Relaxed structures: In4Bi

In In4Bi, every In atom was replaced by Mg, Cd, Tl or Pb. Each began in the structure of In4Bi, and the atoms and the lattice relaxed within its symmetry.

In4Bi (P-3m1), relaxed in BEEF-vdW (VASP):
{"group": "P-3m1", "cell": {"a": 3.556, "c": 13.792}, "sites": [["Bi", "1a", 0, 0, 0], ["In", "2d", "1/3", "2/3", 0.2043], ["In", "2d", "1/3", "2/3", 0.5986]]}

In4Bi (P-3m1), relaxed in HISS (our DFT code):
{"group": "P-3m1", "cell": {"a": 3.437, "c": 13.546}, "sites": [["Bi", "1a", 0, 0, 0], ["In", "2d", "1/3", "2/3", 0.2071], ["In", "2d", "1/3", "2/3", 0.5964]]}

Mg4Bi (P-3m1), relaxed in PBEsol (our DFT code):
{"group": "P-3m1", "cell": {"a": 3.349, "c": 12.631}, "sites": [["Bi", "1a", 0, 0, 0], ["Mg", "2d", "1/3", "2/3", 0.2073], ["Mg", "2d", "1/3", "2/3", 0.5983]]}

Mg4Bi (P-3m1), relaxed in BEEF-vdW (VASP):
{"group": "P-3m1", "cell": {"a": 3.395, "c": 12.746}, "sites": [["Bi", "1a", 0, 0, 0], ["Mg", "2d", "1/3", "2/3", 0.21], ["Mg", "2d", "1/3", "2/3", 0.5972]]}

Mg4Bi (P-3m1), relaxed in r2SCAN+SOC (our DFT code):
{"group": "P-3m1", "cell": {"a": 3.371, "c": 12.631}, "sites": [["Bi", "1a", 0, 0, 0], ["Mg", "2d", "1/3", "2/3", 0.2083], ["Mg", "2d", "1/3", "2/3", 0.598]]}

Mg4Bi (P-3m1), relaxed in HSE06 (our DFT code):
{"group": "P-3m1", "cell": {"a": 3.37, "c": 12.698}, "sites": [["Bi", "1a", 0, 0, 0], ["Mg", "2d", "1/3", "2/3", 0.2072], ["Mg", "2d", "1/3", "2/3", 0.5986]]}

Cd4Bi (P-3m1), relaxed in PBEsol (our DFT code):
{"group": "P-3m1", "cell": {"a": 3.347, "c": 12.191}, "sites": [["Bi", "1a", 0, 0, 0], ["Cd", "2d", "1/3", "2/3", 0.2198], ["Cd", "2d", "1/3", "2/3", 0.5928]]}

Cd4Bi (P-3m1), relaxed in BEEF-vdW (VASP):
{"group": "P-3m1", "cell": {"a": 3.486, "c": 12.682}, "sites": [["Bi", "1a", 0, 0, 0], ["Cd", "2d", "1/3", "2/3", 0.2166], ["Cd", "2d", "1/3", "2/3", 0.5939]]}

Cd4Bi (P-3m1), relaxed in r2SCAN+SOC (our DFT code):
{"group": "P-3m1", "cell": {"a": 3.407, "c": 12.295}, "sites": [["Bi", "1a", 0, 0, 0], ["Cd", "2d", "1/3", "2/3", 0.2217], ["Cd", "2d", "1/3", "2/3", 0.5921]]}

Cd4Bi (P-3m1), relaxed in HSE06 (our DFT code):
{"group": "P-3m1", "cell": {"a": 3.394, "c": 12.475}, "sites": [["Bi", "1a", 0, 0, 0], ["Cd", "2d", "1/3", "2/3", 0.2169], ["Cd", "2d", "1/3", "2/3", 0.5939]]}

Tl4Bi (P-3m1), relaxed in PBEsol (our DFT code):
{"group": "P-3m1", "cell": {"a": 3.514, "c": 13.621}, "sites": [["Bi", "1a", 0, 0, 0], ["Tl", "2d", "1/3", "2/3", 0.201], ["Tl", "2d", "1/3", "2/3", 0.5994]]}

Tl4Bi (P-3m1), relaxed in BEEF-vdW (VASP):
{"group": "P-3m1", "cell": {"a": 3.676, "c": 14.286}, "sites": [["Bi", "1a", 0, 0, 0], ["Tl", "2d", "1/3", "2/3", 0.1969], ["Tl", "2d", "1/3", "2/3", 0.6002]]}

Tl4Bi (P-3m1), relaxed in r2SCAN+SOC (our DFT code):
{"group": "P-3m1", "cell": {"a": 3.606, "c": 13.62}, "sites": [["Bi", "1a", 0, 0, 0], ["Tl", "2d", "1/3", "2/3", 0.2013], ["Tl", "2d", "1/3", "2/3", 0.5988]]}

Tl4Bi (P-3m1), relaxed in HISS (our DFT code):
{"group": "P-3m1", "cell": {"a": 3.56, "c": 13.736}, "sites": [["Bi", "1a", 0, 0, 0], ["Tl", "2d", "1/3", "2/3", 0.2008], ["Tl", "2d", "1/3", "2/3", 0.5985]]}

Tl4Bi (P-3m1), relaxed in HSE06 (our DFT code):
{"group": "P-3m1", "cell": {"a": 3.574, "c": 13.809}, "sites": [["Bi", "1a", 0, 0, 0], ["Tl", "2d", "1/3", "2/3", 0.2003], ["Tl", "2d", "1/3", "2/3", 0.5986]]}

Pb4Bi (P-3m1), relaxed in r2SCAN (our DFT code):
{"group": "P-3m1", "cell": {"a": 3.502, "c": 14.752}, "sites": [["Bi", "1a", 0, 0, 0], ["Pb", "2d", "1/3", "2/3", 0.1998], ["Pb", "2d", "1/3", "2/3", 0.601]]}

Pb4Bi (P-3m1), relaxed in PBEsol (our DFT code):
{"group": "P-3m1", "cell": {"a": 3.464, "c": 14.521}, "sites": [["Bi", "1a", 0, 0, 0], ["Pb", "2d", "1/3", "2/3", 0.1992], ["Pb", "2d", "1/3", "2/3", 0.6005]]}

Pb4Bi (P-3m1), relaxed in BEEF-vdW (VASP):
{"group": "P-3m1", "cell": {"a": 3.583, "c": 14.965}, "sites": [["Bi", "1a", 0, 0, 0], ["Pb", "2d", "1/3", "2/3", 0.199], ["Pb", "2d", "1/3", "2/3", 0.6006]]}

Pb4Bi (P-3m1), relaxed in r2SCAN+SOC (our DFT code):
{"group": "P-3m1", "cell": {"a": 3.522, "c": 14.714}, "sites": [["Bi", "1a", 0, 0, 0], ["Pb", "2d", "1/3", "2/3", 0.2033], ["Pb", "2d", "1/3", "2/3", 0.601]]}

Pb4Bi (P-3m1), relaxed in HSE06 (our DFT code):
{"group": "P-3m1", "cell": {"a": 3.503, "c": 14.603}, "sites": [["Bi", "1a", 0, 0, 0], ["Pb", "2d", "1/3", "2/3", 0.198], ["Pb", "2d", "1/3", "2/3", 0.6003]]}

Cd4Bi (P-3m1), held on the lattice of In4Bi, relaxed in r2SCAN (our DFT code):
{"group": "P-3m1", "cell": {"a": 3.466, "c": 13.38}, "sites": [["Bi", "1a", 0, 0, 0], ["Cd", "2d", "1/3", "2/3", 0.2228], ["Cd", "2d", "1/3", "2/3", 0.5906]]}

Cd4Bi (P-3m1), held on the lattice of In4Bi, relaxed in PBEsol (our DFT code):
{"group": "P-3m1", "cell": {"a": 3.421, "c": 13.285}, "sites": [["Bi", "1a", 0, 0, 0], ["Cd", "2d", "1/3", "2/3", 0.2214], ["Cd", "2d", "1/3", "2/3", 0.5914]]}

Cd4Bi (P-3m1), held on the lattice of In4Bi, relaxed in BEEF-vdW (VASP):
{"group": "P-3m1", "cell": {"a": 3.557, "c": 13.791}, "sites": [["Bi", "1a", 0, 0, 0], ["Cd", "2d", "1/3", "2/3", 0.2145], ["Cd", "2d", "1/3", "2/3", 0.5939]]}

Cd4Bi (P-3m1), held on the lattice of In4Bi, relaxed in r2SCAN+SOC (our DFT code):
{"group": "P-3m1", "cell": {"a": 3.491, "c": 13.297}, "sites": [["Bi", "1a", 0, 0, 0], ["Cd", "2d", "1/3", "2/3", 0.2262], ["Cd", "2d", "1/3", "2/3", 0.5896]]}

Cd4Bi (P-3m1), held on the lattice of In4Bi, relaxed in HSE06 (our DFT code):
{"group": "P-3m1", "cell": {"a": 3.45, "c": 13.595}, "sites": [["Bi", "1a", 0, 0, 0], ["Cd", "2d", "1/3", "2/3", 0.2148], ["Cd", "2d", "1/3", "2/3", 0.5934]]}
